Relaxed structures: Ti2Cu

In Ti2Cu, a fraction x of the Cu atoms was replaced by Cd. Every composition used one cell of 12 atoms with 4 of these sites, and the atoms and the lattice relaxed.

Ti2Cu (Fmmm), relaxed in r2SCAN (VASP):
{"group": "Fmmm", "cell": {"a": 4.133, "b": 4.135, "c": 10.703}, "sites": [["Cu", "4a", 0, 0, 0], ["Ti", "8i", 0, 0, 0.3387]]}

Ti4CdCu (Cmmm), relaxed in r2SCAN (VASP):
{"group": "Cmmm", "cell": {"a": 4.077, "b": 12.074, "c": 4.078}, "sites": [["Cd", "2a", 0, 0, 0], ["Cu", "2c", 0, 0.5, 0.5], ["Ti", "4i", 0, 0.3305, 0], ["Ti", "4j", 0, 0.1694, 0.5]]}

Ti2Cd (C2/m), relaxed in r2SCAN (VASP):
{"group": "C2/m", "cell": {"a": 4.042, "b": 4.002, "c": 7.056, "beta": 106.63}, "sites": [["Cd", "2a", 0, 0, 0], ["Ti", "4i", 0.1771, 0.5, 0.3542]]}
